Relaxed structures: CuPN2

Biaxial strain was applied to CuPN2 in the (110) plane. Positive strain is tensile. The atoms and the rest of the lattice relaxed, so that the only stress is the imposed one.

CuPN2 (I-42d), relaxed in r2SCAN-L (VASP):
{"group": "I-42d", "cell": {"a": 4.477, "c": 7.699}, "sites": [["Cu", "4a", 0, 0, 0], ["N", "8d", 0.1653, 0.25, 0.625], ["P", "4b", 0, 0, 0.5]]}

CuPN2 (I-42d), -0.8% biaxial strain in the (110) plane, relaxed in r2SCAN (our DFT code):
{"group": "Fdd2", "cell": {"a": 6.258, "b": 6.349, "c": 7.631}, "sites": [["Cu", "8a", 0, 0, 0.25], ["N", "16b", 0.0412, 0.2076, 0.8748], ["P", "8a", 0, 0, 0.7504]]}

CuPN2 (I-42d), -0.8% biaxial strain in the (110) plane, relaxed in PBEsol (our DFT code):
{"group": "Fdd2", "cell": {"a": 6.195, "b": 6.285, "c": 7.703}, "sites": [["Cu", "8a", 0, 0, 0.2504], ["N", "16b", 0.0379, 0.2109, 0.8746], ["P", "8a", 0, 0, 0.7503]]}

CuPN2 (I-42d), -0.8% biaxial strain in the (110) plane, relaxed in r2SCAN+D3(BJ) (our DFT code):
{"group": "Fdd2", "cell": {"a": 6.228, "b": 6.319, "c": 7.608}, "sites": [["Cu", "8a", 0, 0, 0.2497], ["N", "16b", 0.0406, 0.2918, 0.1253], ["P", "8a", 0, 0, 0.7497]]}

CuPN2 (I-42d), -0.8% biaxial strain in the (110) plane, relaxed in r2SCAN-L (VASP):
{"group": "Fdd2", "cell": {"a": 6.281, "b": 6.373, "c": 7.638}, "sites": [["Cu", "8a", 0, 0, 0.2501], ["N", "16b", 0.0415, 0.2927, 0.1252], ["P", "8a", 0, 0, 0.7495]]}

CuPN2 (I-42d), -0.8% biaxial strain in the (110) plane, relaxed in LDA (CP2K):
{"group": "Fdd2", "cell": {"a": 6.141, "b": 6.23, "c": 7.675}, "sites": [["Cu", "8a", 0, 0, 0.2494], ["N", "16b", 0.0375, 0.2887, 0.1254], ["P", "8a", 0, 0, 0.7498]]}

CuPN2 (I-42d), -1.6% biaxial strain in the (110) plane, relaxed in r2SCAN (our DFT code):
{"group": "Fdd2", "cell": {"a": 6.207, "b": 6.393, "c": 7.569}, "sites": [["Cu", "8a", 0, 0, 0.2503], ["N", "16b", 0.0403, 0.2073, 0.8745], ["P", "8a", 0, 0, 0.7508]]}

CuPN2 (I-42d), -1.6% biaxial strain in the (110) plane, relaxed in PBEsol (our DFT code):
{"group": "Fdd2", "cell": {"a": 6.145, "b": 6.327, "c": 7.641}, "sites": [["Cu", "8a", 0, 0, 0.249], ["N", "16b", 0.0371, 0.2895, 0.1258], ["P", "8a", 0, 0, 0.7494]]}

CuPN2 (I-42d), -1.6% biaxial strain in the (110) plane, relaxed in r2SCAN+D3(BJ) (our DFT code):
{"group": "Fdd2", "cell": {"a": 6.178, "b": 6.362, "c": 7.547}, "sites": [["Cu", "8a", 0, 0, 0.2493], ["N", "16b", 0.0397, 0.2921, 0.1257], ["P", "8a", 0, 0, 0.7494]]}

CuPN2 (I-42d), -1.6% biaxial strain in the (110) plane, relaxed in r2SCAN-L (VASP):
{"group": "Fdd2", "cell": {"a": 6.23, "b": 6.422, "c": 7.577}, "sites": [["Cu", "8a", 0, 0, 0.25], ["N", "16b", 0.0407, 0.2069, 0.8745], ["P", "8a", 0, 0, 0.751]]}

CuPN2 (I-42d), -1.6% biaxial strain in the (110) plane, relaxed in LDA (CP2K):
{"group": "Fdd2", "cell": {"a": 6.092, "b": 6.27, "c": 7.614}, "sites": [["Cu", "8a", 0, 0, 0.2514], ["N", "16b", 0.0367, 0.2109, 0.8741], ["P", "8a", 0, 0, 0.7504]]}

CuPN2 (I-42d), -2.4% biaxial strain in the (110) plane, relaxed in r2SCAN (our DFT code):
{"group": "Fdd2", "cell": {"a": 6.157, "b": 6.44, "c": 7.508}, "sites": [["Cu", "8a", 0, 0, 0.2507], ["N", "16b", 0.0395, 0.2068, 0.8741], ["P", "8a", 0, 0, 0.7511]]}

CuPN2 (I-42d), -2.4% biaxial strain in the (110) plane, relaxed in PBEsol (our DFT code):
{"group": "Fdd2", "cell": {"a": 6.095, "b": 6.372, "c": 7.579}, "sites": [["Cu", "8a", 0, 0, 0.2517], ["N", "16b", 0.0363, 0.2101, 0.8737], ["P", "8a", 0, 0, 0.7509]]}

CuPN2 (I-42d), -2.4% biaxial strain in the (110) plane, relaxed in r2SCAN+D3(BJ) (our DFT code):
{"group": "Fdd2", "cell": {"a": 6.128, "b": 6.408, "c": 7.486}, "sites": [["Cu", "8a", 0, 0, 0.2513], ["N", "16b", 0.0389, 0.2075, 0.8738], ["P", "8a", 0, 0, 0.751]]}

CuPN2 (I-42d), -2.4% biaxial strain in the (110) plane, relaxed in r2SCAN-L (VASP):
{"group": "Fdd2", "cell": {"a": 6.18, "b": 6.469, "c": 7.515}, "sites": [["Cu", "8a", 0, 0, 0.2502], ["N", "16b", 0.0399, 0.2064, 0.8742], ["P", "8a", 0, 0, 0.7514]]}

CuPN2 (I-42d), -2.4% biaxial strain in the (110) plane, relaxed in LDA (CP2K):
{"group": "Fdd2", "cell": {"a": 6.042, "b": 6.314, "c": 7.552}, "sites": [["Cu", "8a", 0, 0, 0.2522], ["N", "16b", 0.0359, 0.2105, 0.8736], ["P", "8a", 0, 0, 0.7506]]}

CuPN2 (I-42d), -2.4% biaxial strain in the (110) plane, other dimensions held, relaxed in r2SCAN (our DFT code):
{"group": "Fdd2", "cell": {"a": 6.157, "b": 6.308, "c": 7.508}, "sites": [["Cu", "8a", 0, 0, 0.251], ["N", "16b", 0.0391, 0.2089, 0.8743], ["P", "8a", 0, 0, 0.7504]]}

CuPN2 (I-42d), -2.4% biaxial strain in the (110) plane, other dimensions held, relaxed in PBEsol (our DFT code):
{"group": "Fdd2", "cell": {"a": 6.095, "b": 6.245, "c": 7.579}, "sites": [["Cu", "8a", 0, 0, 0.2515], ["N", "16b", 0.0361, 0.2119, 0.8741], ["P", "8a", 0, 0, 0.7503]]}

CuPN2 (I-42d), -2.4% biaxial strain in the (110) plane, other dimensions held, relaxed in r2SCAN+D3(BJ) (our DFT code):
{"group": "Fdd2", "cell": {"a": 6.128, "b": 6.278, "c": 7.486}, "sites": [["Cu", "8a", 0, 0, 0.2513], ["N", "16b", 0.0386, 0.2094, 0.8742], ["P", "8a", 0, 0, 0.7503]]}

CuPN2 (I-42d), -2.4% biaxial strain in the (110) plane, other dimensions held, relaxed in r2SCAN-L (VASP):
{"group": "Fdd2", "cell": {"a": 6.18, "b": 6.331, "c": 7.515}, "sites": [["Cu", "8a", 0, 0, 0.2508], ["N", "16b", 0.0396, 0.2085, 0.8743], ["P", "8a", 0, 0, 0.7505]]}

CuPN2 (I-42d), -2.4% biaxial strain in the (110) plane, other dimensions held, relaxed in LDA (CP2K):
{"group": "Fdd2", "cell": {"a": 6.042, "b": 6.191, "c": 7.552}, "sites": [["Cu", "8a", 0, 0, 0.2517], ["N", "16b", 0.0357, 0.2122, 0.8741], ["P", "8a", 0, 0, 0.7502]]}
